Relaxed structures: HfWN2

Superlattices of HfWN2 and ZrWN2 were built with (0001) interfaces. Each has n planes of Hf and then n of Zr, and n was varied. Each stands free: its atoms and lattice relaxed, so the two kinds of layer share one in-plane lattice. The two pure crystals are given unstrained, in the same structure.

HfZrW2N4 (P-3m1), 2 + 2 superlattice, unstable to distortion according to a learned potential, relaxed in PBE (VASP):
{"group": "P-3m1", "cell": {"a": 2.946, "c": 23.638}, "sites": [["Hf", "2c", 0, 0, 0.3756], ["N", "2d", "1/3", "2/3", 0.0588], ["N", "2d", "1/3", "2/3", 0.3115], ["N", "2d", "1/3", "2/3", 0.56], ["N", "2d", "1/3", "2/3", 0.8074], ["W", "1a", 0, 0, 0], ["W", "1b", 0, 0, 0.5], ["W", "2c", 0, 0, 0.2511], ["Zr", "2c", 0, 0, 0.1256]]}

ZrWN2 (P-3m1), unstable to distortion according to a learned potential, relaxed in PBE (VASP):
{"group": "P-3m1", "cell": {"a": 2.953, "c": 5.93}, "sites": [["N", "2d", "1/3", "2/3", 0.7335], ["W", "1b", 0, 0, 0.5], ["Zr", "1a", 0, 0, 0]]}
